Relaxed structures: LaIn

In LaIn, every In atom was replaced by Ga, Zr or Hf. Each began in the structure of LaIn, and the atoms and the lattice relaxed within its symmetry.

LaIn (Pm-3m), relaxed in AM05 (Quantum ESPRESSO):
{"group": "Pm-3m", "cell": {"a": 3.899}, "sites": [["In", "1b", 0.5, 0.5, 0.5], ["La", "1a", 0, 0, 0]]}

LaIn (Pm-3m), relaxed in vdW-DF3-opt2 (Quantum ESPRESSO):
{"group": "Pm-3m", "cell": {"a": 3.922}, "sites": [["In", "1b", 0.5, 0.5, 0.5], ["La", "1a", 0, 0, 0]]}

LaIn (Pm-3m), relaxed in r2SCAN+SOC (our DFT code):
{"group": "Pm-3m", "cell": {"a": 3.955}, "sites": [["In", "1b", 0.5, 0.5, 0.5], ["La", "1a", 0, 0, 0]]}

LaIn (Pm-3m), relaxed in HSEsol (our DFT code):
{"group": "Pm-3m", "cell": {"a": 3.905}, "sites": [["In", "1b", 0.5, 0.5, 0.5], ["La", "1a", 0, 0, 0]]}

LaGa (Pm-3m), relaxed in r2SCAN (our DFT code):
{"group": "Pm-3m", "cell": {"a": 3.772}, "sites": [["Ga", "1b", 0.5, 0.5, 0.5], ["La", "1a", 0, 0, 0]]}

LaGa (Pm-3m), relaxed in PBEsol (VASP):
{"group": "Pm-3m", "cell": {"a": 3.711}, "sites": [["Ga", "1b", 0.5, 0.5, 0.5], ["La", "1a", 0, 0, 0]]}

LaGa (Pm-3m), relaxed in AM05 (Quantum ESPRESSO):
{"group": "Pm-3m", "cell": {"a": 3.713}, "sites": [["Ga", "1b", 0.5, 0.5, 0.5], ["La", "1a", 0, 0, 0]]}

LaGa (Pm-3m), relaxed in vdW-DF3-opt2 (Quantum ESPRESSO):
{"group": "Pm-3m", "cell": {"a": 3.74}, "sites": [["Ga", "1b", 0.5, 0.5, 0.5], ["La", "1a", 0, 0, 0]]}

LaGa (Pm-3m), relaxed in r2SCAN+SOC (our DFT code):
{"group": "Pm-3m", "cell": {"a": 3.773}, "sites": [["Ga", "1b", 0.5, 0.5, 0.5], ["La", "1a", 0, 0, 0]]}

LaGa (Pm-3m), relaxed in HSE06 (our DFT code):
{"group": "Pm-3m", "cell": {"a": 3.776}, "sites": [["Ga", "1b", 0.5, 0.5, 0.5], ["La", "1a", 0, 0, 0]]}

LaGa (Pm-3m), relaxed in HSEsol (our DFT code):
{"group": "Pm-3m", "cell": {"a": 3.734}, "sites": [["Ga", "1b", 0.5, 0.5, 0.5], ["La", "1a", 0, 0, 0]]}

LaZr (Pm-3m), unstable to distortion according to a learned potential, relaxed in r2SCAN (our DFT code):
{"group": "Pm-3m", "cell": {"a": 3.843}, "sites": [["La", "1a", 0, 0, 0], ["Zr", "1b", 0.5, 0.5, 0.5]]}

LaZr (Pm-3m), unstable to distortion according to a learned potential, relaxed in PBEsol (VASP):
{"group": "Pm-3m", "cell": {"a": 3.766}, "sites": [["La", "1a", 0, 0, 0], ["Zr", "1b", 0.5, 0.5, 0.5]]}

LaZr (Pm-3m), unstable to distortion according to a learned potential, relaxed in AM05 (Quantum ESPRESSO):
{"group": "Pm-3m", "cell": {"a": 3.769}, "sites": [["La", "1a", 0, 0, 0], ["Zr", "1b", 0.5, 0.5, 0.5]]}

LaZr (Pm-3m), unstable to distortion according to a learned potential, relaxed in vdW-DF3-opt2 (Quantum ESPRESSO):
{"group": "Pm-3m", "cell": {"a": 3.805}, "sites": [["La", "1a", 0, 0, 0], ["Zr", "1b", 0.5, 0.5, 0.5]]}

LaZr (Pm-3m), unstable to distortion according to a learned potential, relaxed in r2SCAN+SOC (our DFT code):
{"group": "Pm-3m", "cell": {"a": 3.844}, "sites": [["La", "1a", 0, 0, 0], ["Zr", "1b", 0.5, 0.5, 0.5]]}

LaZr (Pm-3m), unstable to distortion according to a learned potential, relaxed in HSE06 (our DFT code):
{"group": "Pm-3m", "cell": {"a": 3.861}, "sites": [["La", "1a", 0, 0, 0], ["Zr", "1b", 0.5, 0.5, 0.5]]}

LaZr (Pm-3m), unstable to distortion according to a learned potential, relaxed in HSEsol (our DFT code):
{"group": "Pm-3m", "cell": {"a": 3.812}, "sites": [["La", "1a", 0, 0, 0], ["Zr", "1b", 0.5, 0.5, 0.5]]}

LaHf (Pm-3m), unstable to distortion according to a learned potential, relaxed in PBEsol (VASP):
{"group": "Pm-3m", "cell": {"a": 3.746}, "sites": [["Hf", "1b", 0.5, 0.5, 0.5], ["La", "1a", 0, 0, 0]]}

LaHf (Pm-3m), unstable to distortion according to a learned potential, relaxed in AM05 (Quantum ESPRESSO):
{"group": "Pm-3m", "cell": {"a": 3.757}, "sites": [["Hf", "1b", 0.5, 0.5, 0.5], ["La", "1a", 0, 0, 0]]}

LaHf (Pm-3m), unstable to distortion according to a learned potential, relaxed in vdW-DF3-opt2 (Quantum ESPRESSO):
{"group": "Pm-3m", "cell": {"a": 3.782}, "sites": [["Hf", "1b", 0.5, 0.5, 0.5], ["La", "1a", 0, 0, 0]]}

LaHf (Pm-3m), unstable to distortion according to a learned potential, relaxed in r2SCAN+SOC (our DFT code):
{"group": "Pm-3m", "cell": {"a": 3.825}, "sites": [["Hf", "1b", 0.5, 0.5, 0.5], ["La", "1a", 0, 0, 0]]}

LaHf (Pm-3m), unstable to distortion according to a learned potential, relaxed in HSE06 (our DFT code):
{"group": "Pm-3m", "cell": {"a": 3.861}, "sites": [["Hf", "1b", 0.5, 0.5, 0.5], ["La", "1a", 0, 0, 0]]}

LaHf (Pm-3m), unstable to distortion according to a learned potential, relaxed in HSEsol (our DFT code):
{"group": "Pm-3m", "cell": {"a": 3.805}, "sites": [["Hf", "1b", 0.5, 0.5, 0.5], ["La", "1a", 0, 0, 0]]}

LaZr (Pm-3m), held on the lattice of LaIn, relaxed in r2SCAN (our DFT code):
{"group": "Pm-3m", "cell": {"a": 3.957}, "sites": [["La", "1a", 0, 0, 0], ["Zr", "1b", 0.5, 0.5, 0.5]]}

LaZr (Pm-3m), held on the lattice of LaIn, relaxed in PBEsol (VASP):
{"group": "Pm-3m", "cell": {"a": 3.893}, "sites": [["La", "1a", 0, 0, 0], ["Zr", "1b", 0.5, 0.5, 0.5]]}

LaZr (Pm-3m), held on the lattice of LaIn, relaxed in AM05 (Quantum ESPRESSO):
{"group": "Pm-3m", "cell": {"a": 3.899}, "sites": [["La", "1a", 0, 0, 0], ["Zr", "1b", 0.5, 0.5, 0.5]]}

LaZr (Pm-3m), held on the lattice of LaIn, relaxed in vdW-DF3-opt2 (Quantum ESPRESSO):
{"group": "Pm-3m", "cell": {"a": 3.922}, "sites": [["La", "1a", 0, 0, 0], ["Zr", "1b", 0.5, 0.5, 0.5]]}

LaZr (Pm-3m), held on the lattice of LaIn, relaxed in r2SCAN+SOC (our DFT code):
{"group": "Pm-3m", "cell": {"a": 3.955}, "sites": [["La", "1a", 0, 0, 0], ["Zr", "1b", 0.5, 0.5, 0.5]]}

LaZr (Pm-3m), held on the lattice of LaIn, relaxed in HSE06 (our DFT code):
{"group": "Pm-3m", "cell": {"a": 3.952}, "sites": [["La", "1a", 0, 0, 0], ["Zr", "1b", 0.5, 0.5, 0.5]]}

LaZr (Pm-3m), held on the lattice of LaIn, relaxed in HSEsol (our DFT code):
{"group": "Pm-3m", "cell": {"a": 3.905}, "sites": [["La", "1a", 0, 0, 0], ["Zr", "1b", 0.5, 0.5, 0.5]]}
